Relaxed structures: LaScAl2O6

Films of LaScAl2O6 with (100) faces were cut to different thicknesses. Each has the bulk's composition, and bare surfaces. Indices refer to the conventional cell of the ordered crystal (Imm2). The in-plane lattice was held at the bulk's, and all atoms relaxed.

The (100) surface of LaScAl2O6 (Imm2), 5.3 Å film, relaxed in PBEsol (Quantum ESPRESSO):
20
Lattice="7.4025 0 0 0 5.2178 0 0 0 18.0931" pbc="T T F"
O 1.517 1.611 6.917
O 5.885 1.611 6.917
La 3.701 2.515 7.084
O 0 4.621 7.648
O 3.701 0.342 7.844
Sc 0 2.598 7.947
Al 1.699 0.133 7.952
Al 5.704 0.133 7.952
O 2.181 3.654 8.574
O 5.222 3.654 8.574
O 1.521 1.045 9.519
O 5.882 1.045 9.519
Al 2.002 2.742 10.141
Al 5.4 2.742 10.141
Sc 3.701 5.206 10.146
O 0 2.951 10.25
O 3.701 2.012 10.445
La 0 5.124 11.009
O 2.184 4.22 11.176
O 5.218 4.22 11.176

The (100) surface of LaScAl2O6 (Imm2), 7.9 Å film, relaxed in PBEsol (Quantum ESPRESSO):
30
Lattice="7.4025 0 0 0 5.2178 0 0 0 20.7387" pbc="T T F"
O 1.586 1.705 6.699
O 5.816 1.705 6.699
O 3.701 0.04 7.333
La 3.701 2.538 7.534
O 0 4.584 7.602
Al 1.803 0.145 7.723
Al 5.6 0.145 7.723
Sc 0 2.44 7.716
O 1.513 1.307 9.058
O 5.889 1.307 9.058
O 2.25 3.972 9.069
O 5.152 3.972 9.069
O 3.701 1.934 10.369
Al 1.869 2.562 10.369
Al 5.533 2.562 10.369
O 0 2.913 10.369
Sc 3.701 4.96 10.369
La 0 5.181 10.369
O 1.513 1.307 11.68
O 5.889 1.307 11.68
O 2.25 3.972 11.67
O 5.152 3.972 11.67
Al 1.803 0.145 13.016
Al 5.6 0.145 13.016
Sc 0 2.44 13.022
O 0 4.584 13.137
La 3.701 2.538 13.205
O 3.701 0.04 13.406
O 1.586 1.705 14.039
O 5.816 1.705 14.039

The (100) surface of LaScAl2O6 (Imm2), 10.6 Å film, relaxed in PBEsol (Quantum ESPRESSO):
40
Lattice="7.4025 0 0 0 5.2178 0 0 0 23.3842" pbc="T T F"
O 1.521 1.72 6.89
O 5.882 1.72 6.89
La 3.701 2.592 7.308
O 3.701 0.103 7.366
O 0 4.702 7.606
Al 1.782 0.144 7.786
Al 5.621 0.144 7.786
Sc 0 2.666 7.843
O 2.209 3.751 8.791
O 5.194 3.751 8.791
O 1.86 1.012 9.354
O 5.542 1.012 9.354
O 0 2.802 10
Sc 3.701 5.114 10.001
Al 1.893 2.601 10.352
Al 5.509 2.601 10.352
La 0 0.032 10.533
O 3.701 2.063 10.558
O 2.258 4.215 11.376
O 5.144 4.215 11.376
O 1.443 1.606 12.009
O 5.959 1.606 12.009
O 0 4.672 12.826
La 3.701 2.641 12.851
Al 1.808 5.21 13.033
Al 5.594 5.21 13.033
O 3.701 0.194 13.385
Sc 0 2.505 13.383
O 1.841 3.621 14.031
O 5.561 3.621 14.031
O 1.493 1.142 14.593
O 5.91 1.142 14.593
Sc 3.701 0.057 15.541
Al 1.92 2.753 15.598
Al 5.483 2.753 15.598
O 3.701 2.093 15.778
O 0 2.712 16.018
La 0 5.201 16.077
O 2.181 4.329 16.494
O 5.222 4.329 16.494
